Computed properties of CaLa2Cu (P4/mmm)

This crystal was modelled from CaLa2Zn (P4/mmm) by replacing Zn by Cu.

The geometry is from PBEsol (our DFT code, 420 eV cutoff) under symmetry constraints. Values from r2SCAN (our DFT code) follow a separate relaxation.

Computing times, on virtual CPUs of a shared AMD EPYC server
Method | k-points | One run
PBEsol (our DFT code) | 10×10×5 | 22 s on 1 CPU
r2SCAN (our DFT code) | 10×10×5 | 37 s on 1 CPU
mBEEF (VASP) | 10×10×5 | not given
HSE06 (our DFT code) | 8×8×4 | 42 s on 4 CPUs
One run is the wall time to compute the 4-atom cell from scratch, at fixed geometry with those k-points, plus any analysis of its bands, orbitals and charges, which differs between methods.

The plasma energy is the unscreened one, from the bands' slopes on the Fermi surface, which was sampled on a fine grid of its own, and not on the k-mesh. It is not the plasmon's energy, which is shifted by transitions between bands. Among metals that have been measured, Drude fits to optical data mostly come within 10% of such values for simple and noble metals. They are up to about 40% lower for transition metals and their compounds, and lower still for strongly correlated ones. The mean over directions is a root mean square. The product ρλ of resistivity and mean free path follows from the Fermi surface alone, which was sampled on a fine grid of its own, and not on the k-mesh. It assumes one mean free path λ for all electrons, and gives neither ρ nor λ by itself. The smaller it is, the less resistivity a thin film's or wire's surfaces add. As a guide to real films it is rough: among metals that have been measured, fits to resistivity against thickness match it for some, and are larger for most, at times tenfold. The mean over directions is a harmonic one, and can be far from the value in any one direction: here the values in the basal plane and along c differ by a factor of up to 1.7.

The crystal is tetragonal (P4/mmm). Its primitive cell in POSCAR format:
CaLa2Cu
1.0
3.6908 0 0
0 3.6908 0
0 0 9.0802
Ca Cu La
1 1 2
Direct
0 0 0
0 0 0.5
0.5 0.5 0.3259
0.5 0.5 0.6741

Method | Formation energy (eV/atom) | Volume per atom (Å³) | Drude plasma energy (mean over directions), in eV | Resistivity times mean free path, ρλ (mean over directions), in 10⁻¹⁶ Ω m²
PBEsol | 0.003 | 30.92 | 3.16 | 17.8
r2SCAN | −0.037 | 33.11 | 3.18 | 20.0

It has no band gap in PBEsol. It has none in HSE06 either. The machine-learned potential SevenNet-0 has no result, as it relaxes the parent to another structure.

At 0 K, PBEsol finds an imaginary vibration in a supercell of 128 atoms, which may only come from too few k-points, though PBEsol in the program VASP finds no imaginary vibration at the zone centre.